Relaxed structures: GeSi2N4

In GeSi2N4, every Si atom was replaced by Sn or Hf. Each began in the structure of GeSi2N4, and the atoms and the lattice relaxed within its symmetry.

GeSn2N4 (P21/m), relaxed in PBE (VASP):
{"group": "P2_1/m", "cell": {"a": 8.627, "b": 3.344, "c": 8.694, "beta": 119.24}, "sites": [["Ge", "2e", 0.4123, 0.75, 0.2405], ["N", "2e", 0.0189, 0.75, 0.3266], ["N", "2e", 0.3214, 0.75, 0.9973], ["N", "2e", 0.342, 0.25, 0.2971], ["N", "2e", 0.3446, 0.25, 0.6699], ["Sn", "2e", 0.1728, 0.25, 0.4038], ["Sn", "2e", 0.2509, 0.25, 0.8456]]}

GeHf2N4 (P21/m), unstable to distortion according to a learned potential, relaxed in PBE (VASP):
{"group": "P2_1/m", "cell": {"a": 8.008, "b": 3.386, "c": 8.67, "beta": 117.19}, "sites": [["Ge", "2e", 0.1342, 0.25, 0.7724], ["Hf", "2e", 0.287, 0.25, 0.4263], ["Hf", "2e", 0.4477, 0.75, 0.1463], ["N", "2e", 0.002, 0.75, 0.741], ["N", "2e", 0.2804, 0.25, 0.6597], ["N", "2e", 0.3438, 0.25, 0.9985], ["N", "2e", 0.3744, 0.75, 0.3489]]}
